Relaxed structures: TaRh

In TaRh, every Ta atom was replaced by Zr, Nb or Hf. Each began in the structure of TaRh, and the atoms and the lattice relaxed within its symmetry.

TaRh (P4/mmm), relaxed in TM (VASP):
{"group": "P4/mmm", "cell": {"a": 2.852, "c": 3.829}, "sites": [["Rh", "1d", 0.5, 0.5, 0.5], ["Ta", "1a", 0, 0, 0]]}

TaRh (P4/mmm), relaxed in optB88-vdW (SIESTA):
{"group": "P4/mmm", "cell": {"a": 2.875, "c": 3.861}, "sites": [["Rh", "1d", 0.5, 0.5, 0.5], ["Ta", "1a", 0, 0, 0]]}

HfRh (P4/mmm), relaxed in optB88-vdW (SIESTA):
{"group": "P4/mmm", "cell": {"a": 3.202, "c": 3.408}, "sites": [["Hf", "1a", 0, 0, 0], ["Rh", "1d", 0.5, 0.5, 0.5]]}

HfRh (P4/mmm), held on the lattice of TaRh, relaxed in PBEsol (GPAW):
{"group": "P4/mmm", "cell": {"a": 2.844, "c": 3.822}, "sites": [["Hf", "1a", 0, 0, 0], ["Rh", "1d", 0.5, 0.5, 0.5]]}

HfRh (P4/mmm), held on the lattice of TaRh, relaxed in r2SCAN (VASP):
{"group": "P4/mmm", "cell": {"a": 2.859, "c": 3.834}, "sites": [["Hf", "1a", 0, 0, 0], ["Rh", "1d", 0.5, 0.5, 0.5]]}

HfRh (P4/mmm), held on the lattice of TaRh, relaxed in TM (VASP):
{"group": "P4/mmm", "cell": {"a": 2.852, "c": 3.828}, "sites": [["Hf", "1a", 0, 0, 0], ["Rh", "1d", 0.5, 0.5, 0.5]]}

HfRh (P4/mmm), held on the lattice of TaRh, relaxed in optB88-vdW (SIESTA):
{"group": "P4/mmm", "cell": {"a": 2.875, "c": 3.861}, "sites": [["Hf", "1a", 0, 0, 0], ["Rh", "1d", 0.5, 0.5, 0.5]]}
